Computed properties of Rb2YGaBr6 (R-3)

Rb2YGaBr6 was modelled from Rb2ScGaBr6 (R-3) by replacing Sc by Y.

How was it computed?
The geometry is from r2SCAN (our DFT code, 500 eV cutoff) under symmetry constraints. Values from the hybrid HSE06 (our DFT code), PBEsol (our DFT code) and the machine-learned potential PET-OMAD-S follow a separate relaxation.

Computing times, on virtual CPUs of a shared AMD EPYC server
Method | k-points | One run
r2SCAN (our DFT code) | 4×4×4 | 55 s on 1 CPU
PBEsol (our DFT code) | 4×4×4 | 24 s on 1 CPU
revTPSS (VASP) | 4×4×4 | not given
DD-r2SCANH (VASP) | 3×3×3 | not given
HSE06 (our DFT code) | 2×2×2 | 45 s on 1 CPU
PET-OMAD-S | n/a | under 1 s on 1 CPU
One run is the wall time to compute the 10-atom cell from scratch, at fixed geometry with those k-points, plus any analysis of its bands, orbitals and charges, which differs between methods. One run of DD-r2SCANH (VASP) leaves out the run for its permittivity. Semilocal runs correct the energies, forces and stresses of HSE06 (our DFT code) for a coarse k-mesh, and a single run's time leaves them out.

The formation energy's elemental references include the Br2 molecule. The HSE06 k-mesh is coarse, which can put its gap about 0.05 eV off.

What does the calculation predict?
Property | r2SCAN | HSE06 | PBEsol | PET-OMAD-S
Band gap (eV) | 3.59 | 4.31 | 3.01 | n/a
Formation energy (eV/atom) | −1.903 | −1.796 | −1.708 | −1.691
Volume per atom (Å³) | 37.06 | 38.16 | 35.68 | 35.59
Mean electronic permittivity | 3.29 | n/a | 3.65 | n/a
Highest TO phonon at Γ (cm⁻¹) | 182 | 179 | 182 | 182

In r2SCAN the gap is direct; the valence edge is mainly Br p and Ga s; the conduction edge is mainly Y d and Ga p. The hybrid DD-r2SCANH in the program VASP disagrees on the band gap, giving 5.42 eV.

What is known of its stability?
At 0 K, r2SCAN finds no imaginary vibration at the zone centre, though PBEsol finds it unstable against strain.

Where are the atoms?
data_Rb2YGaBr6
_symmetry_space_group_name_H-M 'R-3'
_symmetry_Int_Tables_number 148
_cell_length_a 8.234
_cell_length_b 8.234
_cell_length_c 18.938
_cell_angle_alpha 90
_cell_angle_beta 90
_cell_angle_gamma 120
loop_
_atom_site_label
_atom_site_fract_x
_atom_site_fract_y
_atom_site_fract_z
Y1 0 0 0
Ga1 0 0 0.5
Br1 0.0733 0.3077 0.0844
Rb1 0 0 0.2429

Rb has 6 Br at 3.46 to 3.78 Å; Y has 6 Br at 2.79 Å; Ga has 6 Br at 3.07 Å.